Trigonal PtCu2Al2 from first principles

This crystal was derived from AgCu2Al2 (R3m; itself made from Cu by substitution) by replacing Ag by Pt.

VASP relaxed the cell in PBEsol, with PBE PAW potentials (Al, Cu, Pt), a 500 eV cutoff, Gaussian smearing of 0.1 eV. A copy was also relaxed with the machine-learned potential SevenNet-l3i5.

Computing times, on virtual CPUs of a shared server
Method | k-points | One run
PBEsol (VASP) | 16×16×16 | 2.6 min on 2 CPUs
r2SCAN (VASP) | 16×16×16 | 14 min on 2 CPUs
SevenNet-l3i5 | n/a | under 1 s on 1 CPU
One run is the wall time to compute the 5-atom cell from scratch, at fixed geometry with those k-points, plus any analysis of its bands, orbitals and charges, which differs between methods.

The plasma energy is the unscreened one, from the bands' slopes on the Fermi surface, which was sampled on a fine grid of its own, and not on the k-mesh. It is not the plasmon's energy, which is shifted by transitions between bands. Among metals that have been measured, Drude fits to optical data mostly come within 10% of such values for simple and noble metals. They are up to about 40% lower for transition metals and their compounds, and lower still for strongly correlated ones. The mean over directions is a root mean square. Spin-orbit coupling can matter with Pt: in tests on metals with 5d elements, it lowered the plasma energy by 5% typically and 17% at most. The product ρλ of resistivity and mean free path follows from the Fermi surface alone, which was sampled on a fine grid of its own, and not on the k-mesh. It assumes one mean free path λ for all electrons, and gives neither ρ nor λ by itself. The smaller it is, the less resistivity a thin film's or wire's surfaces add. As a guide to real films it is rough: among metals that have been measured, fits to resistivity against thickness match it for some, and are larger for most, at times tenfold. The mean over directions is a harmonic one, and can be far from the value in any one direction: here the values in the basal plane and along c differ by a factor of up to 1.9. Spin-orbit coupling can matter with Pt: in tests on W and Pt, it raised ρλ by 10 to 25%.

The crystal is trigonal, R3m (No. 160, hexagonal axes), with a = 2.785 Å, c = 30.493 Å. Its sites are Al 3a (0, 0, 0.6005), 3a (0, 0, 0.3987); Cu 3a (0, 0, 0.0001), 3a (0, 0, 0.2025); Pt 3a (0, 0, 0.7983).

Property | PBEsol | SevenNet-l3i5
Formation energy (eV/atom) | −0.256 | −0.320
Volume per atom (Å³) | 13.65 | 14.08
Drude plasma energy (mean over directions), in eV | 6.23 | n/a
Resistivity times mean free path, ρλ (mean over directions), in 10⁻¹⁶ Ω m² | 9.64 | n/a

It has no band gap in PBEsol.

At 0 K, SevenNet-l3i5 finds no imaginary vibration in a supercell of 80 atoms.